Relaxed structures: NaLaRu2O6

Biaxial strain was applied to NaLaRu2O6 in the (001) plane. Positive strain is tensile. Indices refer to the conventional cell of the ordered crystal (Amm2). The atoms and the rest of the lattice relaxed, so that the only stress is the imposed one.

NaLaRu2O6 (Amm2), +1% biaxial strain in the (001) plane, spin-polarized, relaxed in PBE (VASP):
{"group": "Amm2", "cell": {"a": 7.479, "b": 3.264, "c": 9.894}, "sites": [["La", "2a", 0, 0, 0.7505], ["Na", "2b", 0.5, 0, 0.2521], ["O", "2a", 0, 0, 0.0614], ["O", "2b", 0.5, 0, 0.9477], ["O", "4c", 0.199, 0, 0.3752], ["O", "4c", 0.289, 0, 0.6213], ["Ru", "4c", 0.2579, 0, 0.9976]]}

NaLaRu2O6 (Amm2), +2% biaxial strain in the (001) plane, spin-polarized, relaxed in PBE (VASP):
{"group": "Amm2", "cell": {"a": 7.553, "b": 3.296, "c": 9.798}, "sites": [["La", "2a", 0, 0, 0.75], ["Na", "2b", 0.5, 0, 0.2529], ["O", "2a", 0, 0, 0.0595], ["O", "2b", 0.5, 0, 0.95], ["O", "4c", 0.1998, 0, 0.3747], ["O", "4c", 0.2873, 0, 0.6216], ["Ru", "4c", 0.2583, 0, 0.9975]]}

NaLaRu2O6 (Amm2), +3% biaxial strain in the (001) plane, spin-polarized, relaxed in PBE (VASP):
{"group": "Amm2", "cell": {"a": 7.627, "b": 3.328, "c": 9.706}, "sites": [["La", "2a", 0, 0, 0.7494], ["Na", "2b", 0.5, 0, 0.254], ["O", "2a", 0, 0, 0.0579], ["O", "2b", 0.5, 0, 0.9517], ["O", "4c", 0.2006, 0, 0.3743], ["O", "4c", 0.2857, 0, 0.6218], ["Ru", "4c", 0.2587, 0, 0.9974]]}

NaLaRu2O6 (Amm2), +3% biaxial strain in the (001) plane, other dimensions held, spin-polarized, relaxed in PBE (VASP):
{"group": "Amm2", "cell": {"a": 7.627, "b": 3.328, "c": 9.992}, "sites": [["La", "2a", 0, 0, 0.748], ["Na", "2b", 0.5, 0, 0.2538], ["O", "2a", 0, 0, 0.0605], ["O", "2b", 0.5, 0, 0.9528], ["O", "4c", 0.199, 0, 0.3759], ["O", "4c", 0.2835, 0, 0.6193], ["Ru", "4c", 0.2575, 0, 0.9972]]}
